VPt2Si3 (Pmc21)

VPt2Si3 was modelled from MoPt2Si3 (Pmc21) by replacing Mo by V.

LDA: plane-wave DFT (VASP), gave the structure
PET-OMAD-S: machine-learned potential, relaxed for itself

Computing times, on virtual CPUs of a shared server
Method | k-points | One run
LDA (VASP) | 9×3×6 | not given
r2SCAN (Quantum ESPRESSO) | 9×3×6 | 6.8 min on 12 CPUs
PET-OMAD-S | n/a | 1.1 s on 1 CPU
One run is the wall time to compute the 12-atom cell from scratch, at fixed geometry with those k-points, plus any analysis of its bands, orbitals and charges, which differs between methods.

The density of states is a broadened average over interpolated bands, and can be 20% or more from the value at the Fermi level itself.

The crystal is orthorhombic (Pmc21). Its primitive cell in extended XYZ format, in Å:
12
Lattice="3.4506 0 0 0 9.0056 0 0 0 5.376" pbc="T T T"
Si 1.725 4.035 0.993
Si 1.725 6.953 0.949
Si 0 1.171 1.849
Si 1.725 4.97 3.681
Si 1.725 2.053 3.637
Si 0 7.835 4.537
V 0 5.445 5.367
V 0 3.561 2.679
Pt 0 2.648 5.364
Pt 1.725 0.316 0.001
Pt 0 6.357 2.676
Pt 1.725 8.69 2.689

Property | LDA | PET-OMAD-S
Formation energy (eV/atom) | −0.686 | −0.683
Volume per atom (Å³) | 13.92 | 14.08
Bulk modulus (GPa) | n/a | 185
Density of states within 0.4 eV of E_F (states/eV per atom) | 0.32 | n/a

It has no band gap in LDA, and the states at the Fermi level are mainly V d and Pt d.

At 0 K, PET-OMAD-S finds no imaginary vibration in a supercell of 48 atoms.